Relaxed structures: CoNiAl6

The amount of Zn in CoNiAl6 was varied, by putting it in place of one Al atom (next to 3 Ni) in cells of 32 and 8 atoms. In each cell the atoms and the lattice relaxed.

CoNiAl6 (P-6m2), relaxed in LDA (GPAW):
{"group": "P-6m2", "cell": {"a": 4.11, "c": 7.432}, "sites": [["Al", "1c", "1/3", "2/3", 0], ["Al", "1d", "1/3", "2/3", 0.5], ["Al", "2g", 0, 0, 0.1714], ["Al", "2i", "2/3", "1/3", 0.3225], ["Co", "1e", "2/3", "1/3", 0], ["Ni", "1b", 0, 0, 0.5]]}

Zn substituting for Al (next to 3 Ni) in CoNiAl6 (P-6m2), 4.17% Zn, relaxed in r2SCAN (VASP):
{"group": "P-6m2", "cell": {"a": 8.259, "c": 7.501}, "sites": [["Al", "1a", 0, 0, 0], ["Al", "2h", "1/3", "2/3", 0.3241], ["Al", "2i", "2/3", "1/3", 0.1722], ["Al", "3j", 0.5005, 0.001, 0], ["Al", "3k", 0.5008, 0.0015, 0.5], ["Al", "6n", 0.1676, 0.3352, 0.1704], ["Al", "6n", 0.3289, 0.1644, 0.3239], ["Co", "1c", "1/3", "2/3", 0], ["Co", "3j", 0.3327, 0.1663, 0], ["Ni", "1f", "2/3", "1/3", 0.5], ["Ni", "3k", 0.1694, 0.3387, 0.5], ["Zn", "1b", 0, 0, 0.5]]}

Zn substituting for Al (next to 3 Ni) in CoNiAl6 (P-6m2), 4.17% Zn, relaxed in PBEsol (VASP):
{"group": "P-6m2", "cell": {"a": 8.275, "c": 7.496}, "sites": [["Al", "1c", "1/3", "2/3", 0], ["Al", "2g", 0, 0, 0.173], ["Al", "2i", "2/3", "1/3", 0.3239], ["Al", "3j", 0.3322, 0.1661, 0], ["Al", "3k", 0.3316, 0.1658, 0.5], ["Al", "6n", 0.1694, 0.3388, 0.3236], ["Al", "6n", 0.5011, 0.0021, 0.1709], ["Co", "1e", "2/3", "1/3", 0], ["Co", "3j", 0.167, 0.334, 0], ["Ni", "1b", 0, 0, 0.5], ["Ni", "3k", 0.5027, 0.0054, 0.5], ["Zn", "1d", "1/3", "2/3", 0.5]]}

Zn substituting for Al (next to 3 Ni) in CoNiAl6 (P-6m2), 16.7% Zn, relaxed in r2SCAN (VASP):
8
Lattice="4.1308 0 0 -2.0654 3.5774 0 0 0 7.4641" pbc="T T T"
Co 0 0 0
Al 2.065 1.192 0
Al 0 2.385 1.281
Al 0 0 2.447
Zn 2.065 1.192 3.732
Ni 0 2.385 3.732
Al 0 0 5.017
Al 0 2.385 6.183

Zn substituting for Al (next to 3 Ni) in CoNiAl6 (P-6m2), 16.7% Zn, relaxed in PBEsol (VASP):
8
Lattice="4.1322 0 0 -2.0661 3.5786 0 0 0 7.464" pbc="T T T"
Co 0 0 0
Al 2.066 1.193 0
Al 0 2.386 1.285
Al 0 0 2.445
Zn 2.066 1.193 3.732
Ni 0 2.386 3.732
Al 0 0 5.019
Al 0 2.386 6.179

Zn substituting for Al (next to 3 Ni) in CoNiAl6 (P-6m2), 16.7% Zn, relaxed in LDA (GPAW):
8
Lattice="4.0903 0 0 -2.0451 3.5423 0 0 0 7.403" pbc="T T T"
Co 0 0 0
Al 2.045 1.181 0
Al 0 2.362 1.275
Al 0 0 2.428
Zn 2.045 1.181 3.701
Ni 0 2.362 3.701
Al 0 0 4.975
Al 0 2.362 6.128
